Relaxed structures: CdHg4Te5

Biaxial strain was applied to CdHg4Te5 in the (100) plane. Positive strain is tensile. Indices refer to the conventional cell of the ordered crystal (I-4m2). On the cubic axes of the simpler crystal in which Cd and Hg aren't told apart, (100) is of the type {110}. The atoms and the rest of the lattice relaxed, so that the only stress is the imposed one.

CdHg4Te5 (I-4m2), relaxed in LAK (VASP):
{"group": "I-4m2", "cell": {"a": 4.766, "c": 33.39}, "sites": [["Cd", "2b", 0, 0, 0.5], ["Hg", "4e", 0, 0, 0.1], ["Hg", "4e", 0, 0, 0.3001], ["Te", "2c", 0, 0.5, 0.25], ["Te", "4f", 0, 0.5, 0.0497], ["Te", "4f", 0, 0.5, 0.6499]]}

CdHg4Te5 (I-4m2), -1.5% biaxial strain in the (100) plane, relaxed in PBE (VASP):
{"group": "Imm2", "cell": {"a": 4.647, "b": 4.78, "c": 32.548}, "sites": [["Cd", "2a", 0, 0, 0.5005], ["Hg", "2a", 0, 0, 0.1004], ["Hg", "2a", 0, 0, 0.3007], ["Hg", "2a", 0, 0, 0.7005], ["Hg", "2a", 0, 0, 0.9008], ["Te", "2b", 0, 0.5, 0.1492], ["Te", "2b", 0, 0.5, 0.3496], ["Te", "2b", 0, 0.5, 0.5489], ["Te", "2b", 0, 0.5, 0.7494], ["Te", "2b", 0, 0.5, 0.9499]]}

CdHg4Te5 (I-4m2), -0.75% biaxial strain in the (100) plane, relaxed in PBE (VASP):
{"group": "Imm2", "cell": {"a": 4.682, "b": 4.749, "c": 32.795}, "sites": [["Cd", "2a", 0, 0, 0.5003], ["Hg", "2a", 0, 0, 0.1001], ["Hg", "2a", 0, 0, 0.3004], ["Hg", "2a", 0, 0, 0.7002], ["Hg", "2a", 0, 0, 0.9005], ["Te", "2b", 0, 0.5, 0.1495], ["Te", "2b", 0, 0.5, 0.3499], ["Te", "2b", 0, 0.5, 0.5493], ["Te", "2b", 0, 0.5, 0.7497], ["Te", "2b", 0, 0.5, 0.9502]]}

CdHg4Te5 (I-4m2), +0.75% biaxial strain in the (100) plane, relaxed in PBE (VASP):
{"group": "Imm2", "cell": {"a": 4.688, "b": 4.753, "c": 33.291}, "sites": [["Cd", "2a", 0, 0, 0.5002], ["Hg", "2a", 0, 0, 0.1001], ["Hg", "2a", 0, 0, 0.3004], ["Hg", "2a", 0, 0, 0.7002], ["Hg", "2a", 0, 0, 0.9005], ["Te", "2b", 0, 0.5, 0.1496], ["Te", "2b", 0, 0.5, 0.3499], ["Te", "2b", 0, 0.5, 0.5493], ["Te", "2b", 0, 0.5, 0.7497], ["Te", "2b", 0, 0.5, 0.9502]]}

CdHg4Te5 (I-4m2), +1.5% biaxial strain in the (100) plane, relaxed in PBE (VASP):
{"group": "Imm2", "cell": {"a": 4.66, "b": 4.789, "c": 33.539}, "sites": [["Cd", "2b", 0, 0.5, 0.5004], ["Hg", "2b", 0, 0.5, 0.1003], ["Hg", "2b", 0, 0.5, 0.3006], ["Hg", "2b", 0, 0.5, 0.7004], ["Hg", "2b", 0, 0.5, 0.9007], ["Te", "2a", 0, 0, 0.1493], ["Te", "2a", 0, 0, 0.3497], ["Te", "2a", 0, 0, 0.549], ["Te", "2a", 0, 0, 0.7495], ["Te", "2a", 0, 0, 0.9499]]}

CdHg4Te5 (I-4m2), +1.5% biaxial strain in the (100) plane, relaxed in LAK (VASP):
{"group": "Imm2", "cell": {"a": 4.707, "b": 4.837, "c": 33.891}, "sites": [["Cd", "2a", 0, 0, 0.5003], ["Hg", "2a", 0, 0, 0.1004], ["Hg", "2a", 0, 0, 0.3006], ["Hg", "2a", 0, 0, 0.7005], ["Hg", "2a", 0, 0, 0.9006], ["Te", "2b", 0, 0.5, 0.1494], ["Te", "2b", 0, 0.5, 0.3497], ["Te", "2b", 0, 0.5, 0.5491], ["Te", "2b", 0, 0.5, 0.7496], ["Te", "2b", 0, 0.5, 0.9499]]}

CdHg4Te5 (I-4m2), +1.5% biaxial strain in the (100) plane, other dimensions held, relaxed in PBE (VASP):
{"group": "Imm2", "cell": {"a": 4.718, "b": 4.789, "c": 33.539}, "sites": [["Cd", "2a", 0, 0, 0.5002], ["Hg", "2a", 0, 0, 0.1], ["Hg", "2a", 0, 0, 0.3004], ["Hg", "2a", 0, 0, 0.7002], ["Hg", "2a", 0, 0, 0.9005], ["Te", "2b", 0, 0.5, 0.1496], ["Te", "2b", 0, 0.5, 0.3499], ["Te", "2b", 0, 0.5, 0.5493], ["Te", "2b", 0, 0.5, 0.7497], ["Te", "2b", 0, 0.5, 0.9502]]}
